Relaxed structures: Ti2NbGe6

The outermost plane of Ti on both faces of a (001) film of Ti2NbGe6 was replaced by Zr, Mo or Hf. The film has 18 atoms in its cell. They relaxed, at the in-plane lattice that an earlier step gave it.

A (001) film of Ti2NbGe6, about 14 Å thick ({0001} on the underlying hexagonal axes), relaxed in PBEsol:
18
Lattice="4.895 0.0003 0 -2.4416 4.2426 0 0 0 24.2689" pbc="T T F"
Ge 1.173 0.629 6.415
Ge 1.28 3.614 6.415
Ti -1.221 2.121 6.55
Ge 2.431 1.414 8.712
Ge 0.022 2.828 8.712
Nb 0 0 8.8
Ti 2.447 0 10.983
Ge 0.005 1.443 11.03
Ge 2.448 2.8 11.03
Ge 1.248 0.724 13.239
Ge 1.205 3.519 13.239
Ti -1.221 2.121 13.286
Nb 0 0 15.469
Ge 2.44 1.43 15.557
Ge 0.013 2.813 15.557
Ti 2.447 0 17.719
Ge -0.04 1.331 17.854
Ge 2.493 2.912 17.854

A (001) film of Ti2NbGe6, about 14 Å thick ({0001} on the underlying hexagonal axes), with Zr for the outermost Ti, relaxed in PBEsol:
18
Lattice="4.895 0.0003 0 -2.4416 4.2426 0 0 0 24.4365" pbc="T T F"
Ge 1.19 0.667 6.528
Zr -1.221 2.121 6.464
Ge 1.263 3.576 6.528
Ge 2.426 1.417 8.809
Ge 0.028 2.825 8.809
Nb 0 0 8.877
Ti 2.447 0 11.067
Ge 0.004 1.443 11.114
Ge 2.449 2.8 11.114
Ge 1.248 0.723 13.322
Ge 1.205 3.52 13.322
Ti -1.221 2.121 13.369
Nb 0 0 15.559
Ge 2.435 1.433 15.628
Ge 0.018 2.809 15.628
Ge -0.016 1.364 17.908
Ge 2.469 2.879 17.908
Zr 2.447 0 17.972

A (001) film of Ti2NbGe6, about 14 Å thick ({0001} on the underlying hexagonal axes), with Mo for the outermost Ti, relaxed in PBEsol:
18
Lattice="4.895 0.0003 0 -2.4416 4.2426 0 0 0 24.4365" pbc="T T F"
Ge 1.157 0.622 6.456
Ge 1.296 3.621 6.456
Mo -1.221 2.121 6.772
Ge 2.402 1.408 8.795
Ge 0.052 2.835 8.795
Nb 0 0 8.886
Ti 2.447 0 11.072
Ge 0.002 1.446 11.109
Ge 2.452 2.797 11.109
Ge 1.252 0.722 13.327
Ge 1.201 3.52 13.327
Ti -1.221 2.121 13.364
Nb 0 0 15.551
Ge 2.431 1.459 15.641
Ge 0.022 2.784 15.641
Mo 2.447 0 17.665
Ge -0.038 1.313 17.98
Ge 2.492 2.93 17.98

A (001) film of Ti2NbGe6, about 14 Å thick ({0001} on the underlying hexagonal axes), with Hf for the outermost Ti, relaxed in PBEsol:
18
Lattice="4.895 0.0003 0 -2.4416 4.2426 0 0 0 24.4365" pbc="T T F"
Ge 1.186 0.659 6.496
Hf -1.221 2.121 6.515
Ge 1.267 3.583 6.496
Ge 2.423 1.412 8.812
Ge 0.03 2.831 8.812
Nb 0 0 8.868
Ti 2.447 0 11.072
Ge 0.003 1.441 11.111
Ge 2.45 2.802 11.111
Ge 1.247 0.721 13.326
Ge 1.206 3.521 13.326
Ti -1.221 2.121 13.364
Nb 0 0 15.568
Ge 2.439 1.438 15.625
Ge 0.015 2.805 15.625
Hf 2.447 0 17.921
Ge -0.02 1.357 17.94
Ge 2.474 2.886 17.94
